Tetragonal HfTiRuCo from first principles

The starting structure is a calculated one from the Alexandria database (agm005181308).

r2SCAN: meta-GGA DFT (VASP), gave the structure
PBEsol: plane-wave DFT (VASP), relaxed for itself
RPA@r2SCAN: random-phase approximation (VASP), at the r2SCAN geometry
PET-OMat-S: machine-learned potential, relaxed for itself

Computing times, on virtual CPUs of a shared Intel Xeon server
Method | k-points | One run
r2SCAN (VASP) | 11×11×6 | not given
r2SCAN (GPAW) | 11×11×6 | 1.7 min on 6 CPUs
PBEsol (VASP) | 11×11×6 | not given
LAK (VASP) | 11×11×6 | not given
TM (VASP) | 11×11×6 | not given
RPA@r2SCAN (VASP) | n/a | not given
PET-OMat-S | n/a | under 1 s on 1 CPU
One run is the wall time to compute the 4-atom cell from scratch, at fixed geometry with those k-points, plus any analysis of its bands, orbitals and charges, which differs between methods. The RPA's time for a cell covers about twenty starts of its program, on the primitive cell and several k-meshes, which count as one run.

The properties listed below are for a state with no moment on Co. The RPA's numerical error is about 5 meV per atom in a crystal with a clear gap and 15 in one without, or at times three times that, so it doesn't resolve smaller differences. Its formation energies count from magnetic elements whose own energies can be 0.1 to 0.2 eV per atom off. The Fermi velocity is from interpolated bands, which at times puts it 10 to 20% too low. The density of states is a broadened average over interpolated bands, and can be 20% or more from the value at the Fermi level itself.

Property | Method and value
Formation energy (eV/atom) | r2SCAN gives −0.545, PBEsol gives −0.555, RPA@r2SCAN gives −0.513, PET-OMat-S gives −0.545
Volume per atom (Å³) | r2SCAN gives 14.87, PBEsol gives 14.56, PET-OMat-S gives 15.23
Bulk modulus (GPa) | PET-OMat-S gives 167
Density of states at E_F (states/eV per atom) | r2SCAN gives 0.72, PBEsol gives 0.78
Mean Fermi velocity (10⁵ m/s) | r2SCAN gives 3.1, PBEsol gives 3.0

It has no band gap in r2SCAN, and the states at the Fermi level are mainly Co d and Ti d. The hybrid HSE06 in the program VASP has no result, as it failed a test of convergence.

At 0 K, PET-OMat-S finds no imaginary vibration in a supercell of 16 atoms.

The crystal is tetragonal (P4mm). Its primitive cell in fractional coordinates:
a, b, c = 3.124, 3.124, 6.097 Å; α, β, γ = 90°, 90°, 90°
Ti 0 0 0.4864
Co 0.5 0.5 0.2536
Ru 0.5 0.5 0.7305
Hf 0 0 0.001